Relaxed structures: InAl3Ga2As6

The amount of C in InAl3Ga2As6 was varied, by putting it in place of one As atom (site 2 of 6) in cells of 48 and 12 atoms. In each cell the atoms and the lattice relaxed.

InAl3Ga2As6 (P3m1), relaxed in PBEsol (GPAW):
{"group": "P3m1", "cell": {"a": 4.054, "c": 20.044}, "sites": [["Al", "1c", "2/3", "1/3", 0.3387], ["Al", "1c", "2/3", "1/3", 0.6664], ["Al", "1c", "2/3", "1/3", 0.9939], ["As", "1a", 0, 0, 0.2992], ["As", "1a", 0, 0, 0.6267], ["As", "1a", 0, 0, 0.9544], ["As", "1c", "2/3", "1/3", 0.1164], ["As", "1c", "2/3", "1/3", 0.4621], ["As", "1c", "2/3", "1/3", 0.7898], ["Ga", "1a", 0, 0, 0.5033], ["Ga", "1a", 0, 0, 0.831], ["In", "1a", 0, 0, 0.1682]]}

C substituting for As (site 2 of 6) in InAl3Ga2As6 (P3m1), 4.17% C, spin-polarized, relaxed in PBEsol (GPAW):
{"group": "P3m1", "cell": {"a": 8.041, "c": 19.89}, "sites": [["Al", "1a", 0, 0, 0.017], ["Al", "1a", 0, 0, 0.3392], ["Al", "1a", 0, 0, 0.6658], ["Al", "3d", 0.0002, 0.5001, 0.668], ["Al", "3d", 0.0023, 0.5011, 0.9947], ["Al", "3d", 0.0028, 0.5014, 0.3344], ["As", "1a", 0, 0, 0.4625], ["As", "1a", 0, 0, 0.7896], ["As", "1c", "2/3", "1/3", 0.2969], ["As", "1c", "2/3", "1/3", 0.6264], ["As", "1c", "2/3", "1/3", 0.9557], ["As", "3d", 0.0006, 0.5003, 0.4591], ["As", "3d", 0.0021, 0.5011, 0.7922], ["As", "3d", 0.0092, 0.5046, 0.1172], ["As", "3d", 0.161, 0.3219, 0.959], ["As", "3d", 0.1642, 0.3284, 0.2938], ["As", "3d", 0.1673, 0.3346, 0.6265], ["C", "1a", 0, 0, 0.1168], ["Ga", "1c", "2/3", "1/3", 0.5015], ["Ga", "1c", "2/3", "1/3", 0.8324], ["Ga", "3d", 0.1645, 0.329, 0.8349], ["Ga", "3d", 0.1676, 0.3351, 0.5024], ["In", "1c", "2/3", "1/3", 0.166], ["In", "3d", 0.1442, 0.2884, 0.1611]]}

C substituting for As (site 2 of 6) in InAl3Ga2As6 (P3m1), 16.7% C, relaxed in PBEsol (GPAW):
12
Lattice="3.9172 0 0 -1.9586 3.3924 0 0 0 19.6707" pbc="T T T"
Al 1.959 1.131 0.365
C 1.959 1.131 2.322
In 0 0 2.881
As 0 0 5.587
Al 1.959 1.131 6.46
As 1.959 1.131 8.947
Ga 0 0 9.844
As 0 0 12.309
Al 1.959 1.131 13.183
As 1.959 1.131 15.645
Ga 0 0 16.564
As 0 0 19
